Computed properties of Cs2LiVI6 (P-3m1)

Cs2LiVI6 was built from Cs2LiMnI6 (P-3m1) by replacing Mn by V.

How was it computed?
We optimised the atoms and lattice with plane-wave r2SCAN in VASP, keeping the symmetry. We then ran PBEsol+SOC (VASP) on the result. For comparison we relaxed it with PBEsol (Quantum ESPRESSO).

Computing times, on virtual CPUs of a shared Intel Xeon server
Method | k-points | One run
r2SCAN (VASP) | 5×5×5 | not given
r2SCAN (GPAW) | 5×5×5 | 10 min on 8 CPUs
PBEsol (Quantum ESPRESSO) | 5×5×5 | not given
PBEsol+SOC (VASP) | 5×5×5 | not given
HSEsol (VASP) | 3×3×3 | not given
PBEsol+DMFT (w2dynamics) | 6×6×6 | not given
One run is the wall time to compute the 10-atom cell from scratch, at fixed geometry with those k-points, plus any analysis of its bands, orbitals and charges, which differs between methods. DMFT's k-points and times are for primitive cells, which can have fewer atoms, and one run covers its bands and all the iterations of its loop.

r2SCAN often misses the gap of magnetic compounds like this one. The formation energy's elemental references include the I2 molecule. The density of states is a broadened average over interpolated bands, and can be 20% or more from the value at the Fermi level itself. The spins were started parallel, and another order may lie lower.

Where are the atoms?
data_Cs2LiVI6
_symmetry_space_group_name_H-M 'P-3m1'
_symmetry_Int_Tables_number 164
_cell_length_a 8.186
_cell_length_b 8.186
_cell_length_c 6.926
_cell_angle_alpha 90
_cell_angle_beta 90
_cell_angle_gamma 120
loop_
_atom_site_label
_atom_site_fract_x
_atom_site_fract_y
_atom_site_fract_z
Li1 0 0 0
V1 0 0 0.5
I1 0.3216 0.1608 0.2659
Cs1 0.3333 0.6667 0.26

What does the calculation predict?
Property | Method and value
Formation energy (eV/atom) | r2SCAN gives −1.433, PBEsol gives −1.262
Spin moment per atom (μB) | r2SCAN gives 0.20, PBEsol gives 0.20, PBEsol+SOC gives 0.20
Volume per atom (Å³) | r2SCAN gives 40.19, PBEsol gives 37.23
Density of states at E_F (states/eV per atom) | r2SCAN gives 0.55, PBEsol gives 0.66, PBEsol+SOC gives 0.69

It has no band gap in r2SCAN, and the states at the Fermi level are mainly V d. The hybrid HSE06 in the program VASP has no result, as it failed a test of convergence. Dynamical mean-field theory (PBEsol+DMFT in w2dynamics; U = 5.8 eV and J = 0.64 eV on V d; a static U of 3 eV on I p) describes the paramagnet at 600 K. Such results depend on U and J, and a gap is typically 0.6 eV off. The paramagnet is an insulator, whose states are 78% V d just below the gap and 86% just above. It has a gap of about 0.4 eV and unscreened d moments of up to 2.2 μB.

What is known of its stability?
At 0 K, the machine-learned potential PET-OMat-S finds almost no stiffness against one strain.